Crystal record: Ba3SrTi2O8 (Amm2)

Ba3SrTi2O8 was modelled from Sr2ZrO4 (I4/mmm) by replacing 75% of the Sr by Ba in an ordered pattern, then replacing Zr by Ti.

r2SCAN: meta-GGA DFT (VASP), gave the structure
PBEsol: plane-wave DFT (VASP), relaxed for itself
MACE-MPA-0: machine-learned potential, relaxed for itself
PBE: plane-wave DFT (GPAW), at the r2SCAN geometry

Computing times, on virtual CPUs of a shared server
Method | k-points | One run
r2SCAN (VASP) | 4×4×4 | not given
r2SCAN (GPAW) | 4×4×4 | 14 min on 8 CPUs
PBEsol (VASP) | 4×4×4 | not given
PBE (GPAW) | 4×4×4 | 5.6 min on 4 CPUs
rSCAN (GPAW) | 4×4×4 | 14 min on 8 CPUs
MACE-MPA-0 | n/a | 1.2 s on 1 CPU
One run is the wall time to compute the 14-atom cell from scratch, at fixed geometry with those k-points, plus any analysis of its bands, orbitals and charges, which differs between methods.

In r2SCAN, the valence edge lies off the points of symmetry and was only roughly located, which at times puts the hole mass 10% or more off.

data_Ba3SrTi2O8
_symmetry_space_group_name_H-M 'Amm2'
_symmetry_Int_Tables_number 38
_cell_length_a 5.631
_cell_length_b 5.631
_cell_length_c 13.183
_cell_angle_alpha 90
_cell_angle_beta 90
_cell_angle_gamma 90
loop_
_atom_site_label
_atom_site_fract_x
_atom_site_fract_y
_atom_site_fract_z
O1 0.5 0 0.3506
O2 0 0 0.8489
O3 0 0 0.1475
O4 0.5 0 0.6536
O5 0.2524 0.2517 0.4981
Ba1 0.5 0 0.1473
Ba2 0 0 0.6463
Ba3 0 0 0.3531
Sr1 0.5 0 0.862
Ti1 0 0 0.9987
Ti2 0.5 0 0.4998

Ti has 6 O at 1.96 to 2.03 Å.

Method | Band gap (eV) | Formation energy (eV/atom) | Volume per atom (Å³) | Harmonic-mean hole mass (m_e)
r2SCAN | 2.27 | −3.327 | 14.93 | 1.51
PBEsol | 1.80 | −3.137 | 14.59 | 1.35
MACE-MPA-0 | n/a | −3.109 | 15.36 | n/a
PBE | 1.91 | n/a | n/a | 1.56

In r2SCAN the gap is indirect; the valence edge is mainly O p; the conduction edge is mainly Ti d.

At 0 K, MACE-MPA-0 finds it unstable, with imaginary vibration at the zone centre (down to 134i cm⁻¹).